Relaxed structures: HfPtAl

In HfPtAl, a fraction x of the Hf atoms was replaced by Zr. Every composition used one cell of 9 atoms with 3 of these sites, and the atoms and the lattice relaxed.

HfPtAl (P-62m), relaxed in r2SCAN (VASP) (doubtful: the cells may differ in a second way, such as a distortion that only some of them made, so their differences needn't come from the stated change):
{"group": "P-62m", "cell": {"a": 7.089, "c": 3.583}, "sites": [["Al", "3g", 0, 0.7418, 0.5], ["Hf", "3f", 0, 0.4009, 0], ["Pt", "1a", 0, 0, 0], ["Pt", "2d", "1/3", "2/3", 0.5]]}

HfPtAl (P-62m), relaxed in PBEsol+SOC (our DFT code) (doubtful: the cells may differ in a second way, such as a distortion that only some of them made, so their differences needn't come from the stated change):
{"group": "P-62m", "cell": {"a": 7.053, "c": 3.576}, "sites": [["Al", "3g", 0, 0.7406, 0.5], ["Hf", "3f", 0, 0.4004, 0], ["Pt", "1a", 0, 0, 0], ["Pt", "2d", "1/3", "2/3", 0.5]]}

HfPtAl (P-62m), relaxed in MS2 (VASP) (doubtful: the cells may differ in a second way, such as a distortion that only some of them made, so their differences needn't come from the stated change):
{"group": "P-62m", "cell": {"a": 7.081, "c": 3.54}, "sites": [["Al", "3g", 0, 0.7399, 0.5], ["Hf", "3f", 0, 0.3996, 0], ["Pt", "1a", 0, 0, 0], ["Pt", "2d", "1/3", "2/3", 0.5]]}

Hf2ZrPt3Al3 (Amm2), relaxed in PBEsol (VASP) (doubtful: the cells may differ in a second way, such as a distortion that only some of them made, so their differences needn't come from the stated change):
{"group": "Amm2", "cell": {"a": 3.884, "b": 11.802, "c": 6.765}, "sites": [["Al", "2b", 0.5, 0, 0.7486], ["Al", "4e", 0.5, 0.124, 0.1255], ["Hf", "4d", 0, 0.2065, 0.7942], ["Pt", "2a", 0, 0, 0.9958], ["Pt", "4e", 0.5, 0.169, 0.5011], ["Zr", "2a", 0, 0, 0.414]]}

Hf2ZrPt3Al3 (Amm2), relaxed in PBEsol+SOC (our DFT code) (doubtful: the cells may differ in a second way, such as a distortion that only some of them made, so their differences needn't come from the stated change):
{"group": "Amm2", "cell": {"a": 3.932, "b": 11.726, "c": 6.716}, "sites": [["Al", "2b", 0.5, 0, 0.7494], ["Al", "4e", 0.5, 0.1237, 0.1251], ["Hf", "4d", 0, 0.2072, 0.7935], ["Pt", "2a", 0, 0, 0.9962], ["Pt", "4e", 0.5, 0.1688, 0.501], ["Zr", "2a", 0, 0, 0.4153]]}

Hf2ZrPt3Al3 (Amm2), relaxed in MS2 (VASP) (doubtful: the cells may differ in a second way, such as a distortion that only some of them made, so their differences needn't come from the stated change):
{"group": "Amm2", "cell": {"a": 3.934, "b": 11.736, "c": 6.718}, "sites": [["Al", "2b", 0.5, 0, 0.7499], ["Al", "4e", 0.5, 0.1235, 0.1247], ["Hf", "4d", 0, 0.2075, 0.7934], ["Pt", "2a", 0, 0, 0.9954], ["Pt", "4e", 0.5, 0.1692, 0.5012], ["Zr", "2a", 0, 0, 0.416]]}

HfZr2Pt3Al3 (Amm2), relaxed in PBEsol (VASP) (doubtful: the cells may differ in a second way, such as a distortion that only some of them made, so their differences needn't come from the stated change):
{"group": "Amm2", "cell": {"a": 3.907, "b": 11.715, "c": 6.815}, "sites": [["Al", "2b", 0.5, 0, 0.7526], ["Al", "4e", 0.5, 0.1254, 0.1239], ["Hf", "2a", 0, 0, 0.4127], ["Pt", "2a", 0, 0, 0.0042], ["Pt", "4e", 0.5, 0.1643, 0.4988], ["Zr", "4d", 0, 0.2069, 0.7925]]}

ZrPtAl (P-62m), unstable to distortion according to a learned potential, relaxed in PBEsol+SOC (our DFT code) (doubtful: the cells may differ in a second way, such as a distortion that only some of them made, so their differences needn't come from the stated change):
{"group": "P-62m", "cell": {"a": 6.801, "c": 3.907}, "sites": [["Al", "3g", 0, 0.7508, 0.5], ["Pt", "1a", 0, 0, 0], ["Pt", "2d", "1/3", "2/3", 0.5], ["Zr", "3f", 0, 0.413, 0]]}
